Relaxed structures: LaTiSi2

Films of LaTiSi2 with (010) faces were cut to different thicknesses. Each has the bulk's composition, and bare surfaces. Indices refer to the conventional cell of the ordered crystal (Pmc21). The in-plane lattice was held at the bulk's, and all atoms relaxed.

The (010) surface of LaTiSi2 (Pmc21), 18.9 Å film, relaxed in PBE (GPAW):
24
Lattice="7.2336 0 0 0 3.7313 0 0 0 30.5449" pbc="T T F"
La 1.26 1.866 6.642
Si 3.67 0 6.917
Ti 5.811 0 8.495
Si 3.87 1.866 8.499
Ti 2.169 0 9.376
Si 0.247 1.866 9.385
Si 7.099 0 10.824
La 4.809 1.866 11.411
La 1.233 1.866 12.793
Si 3.499 0 13.429
Ti 5.829 0 14.778
Si 3.905 1.866 14.883
Si 0.288 1.866 15.662
Ti 2.213 0 15.767
Si 7.116 0 17.116
La 4.85 1.866 17.752
La 1.192 1.866 19.134
Si 3.482 0 19.721
Ti 5.786 0 21.169
Si 3.864 1.866 21.16
Ti 2.195 0 22.05
Si 0.253 1.866 22.046
Si 0.053 0 23.628
La 4.877 1.866 23.903
